Relaxed structures: HfTiN

A uniaxial stress strained HfTiN along [010]. Positive strain is tensile. Indices refer to the conventional cell of the ordered crystal (Cmmm). The atoms and the rest of the lattice relaxed, so that the only stress is the imposed one.

HfTiN (Cmmm), -1% uniaxial strain along [010], relaxed in PBEsol:
{"group": "Cmmm", "cell": {"a": 6.964, "b": 7.416, "c": 3.13}, "sites": [["Hf", "4j", 0, 0.2081, 0.5], ["N", "2a", 0, 0, 0], ["N", "2c", 0, 0.5, 0.5], ["Ti", "4g", 0.199, 0.5, 0]]}

HfTiN (Cmmm), -2% uniaxial strain along [010], relaxed in PBEsol:
{"group": "Cmmm", "cell": {"a": 6.98, "b": 7.341, "c": 3.138}, "sites": [["Hf", "4j", 0, 0.2078, 0.5], ["N", "2a", 0, 0, 0], ["N", "2c", 0, 0.5, 0.5], ["Ti", "4g", 0.1993, 0.5, 0]]}

HfTiN (Cmmm), -3% uniaxial strain along [010], relaxed in PBEsol:
{"group": "Cmmm", "cell": {"a": 6.996, "b": 7.266, "c": 3.146}, "sites": [["Hf", "4j", 0, 0.2075, 0.5], ["N", "2a", 0, 0, 0], ["N", "2c", 0, 0.5, 0.5], ["Ti", "4g", 0.1997, 0.5, 0]]}

HfTiN (Cmmm), -3% uniaxial strain along [010], other dimensions held, relaxed in PBEsol:
{"group": "Cmmm", "cell": {"a": 6.948, "b": 7.266, "c": 3.122}, "sites": [["Hf", "4j", 0, 0.2078, 0.5], ["N", "2a", 0, 0, 0], ["N", "2c", 0, 0.5, 0.5], ["Ti", "4g", 0.1998, 0.5, 0]]}
